Relaxed structures: ScAl2N3

Films of ScAl2N3 were cut with (0001) or (10-10) faces. Each has the bulk's composition, and bare surfaces. Indices refer to the conventional cell of the ordered crystal (P-3m1). The in-plane lattice was held at the bulk's, and all atoms relaxed.

The (0001) surface of ScAl2N3 (P-3m1), 12.7 Å film, relaxed in PBE (Quantum ESPRESSO):
12
Lattice="3.505 0 0 -1.7525 3.0354 0 0 0 23.3141" pbc="T T F"
Sc 1.753 1.012 6.535
N 0 2.024 6.547
Al 0 2.024 8.637
N 1.753 1.012 8.676
Al 1.753 1.012 10.662
N 0 2.024 10.652
N 1.753 1.012 12.662
Al 0 2.024 12.652
N 0 2.024 14.638
Al 1.753 1.012 14.677
N 1.753 1.012 16.767
Sc 0 2.024 16.779

The (10-10) surface of ScAl2N3 (P-3m1), 9.1 Å film, relaxed in PBE (Quantum ESPRESSO):
36
Lattice="3.505 0 0 0 12.6792 0 0 0 20.0888" pbc="T T F"
N 1.753 1.449 6.293
Sc 1.753 11.309 6.312
N 1.753 9.23 6.621
Al 1.753 3.331 6.805
N 1.753 5.318 6.751
Al 1.753 7.254 6.896
Sc 0 1.166 7.294
N 0 11.519 7.307
Al 0 9.309 7.541
Al 0 5.288 7.647
N 0 3.332 7.681
N 0 7.319 7.673
N 0 1.118 9.508
N 0 9.407 9.514
Sc 0 11.587 9.488
Al 0 3.214 9.61
N 0 5.301 9.632
Al 0 7.365 9.619
Al 1.753 5.315 10.469
N 1.753 7.378 10.457
Al 1.753 9.465 10.479
Sc 1.753 1.092 10.601
N 1.753 3.272 10.574
N 1.753 11.561 10.581
N 1.753 5.361 12.416
Al 1.753 7.391 12.442
N 1.753 9.347 12.408
Al 1.753 3.37 12.548
N 1.753 1.161 12.782
Sc 1.753 11.513 12.795
Al 0 5.425 13.192
N 0 7.361 13.338
Al 0 9.348 13.284
N 0 3.449 13.468
Sc 0 1.37 13.777
N 0 11.23 13.796
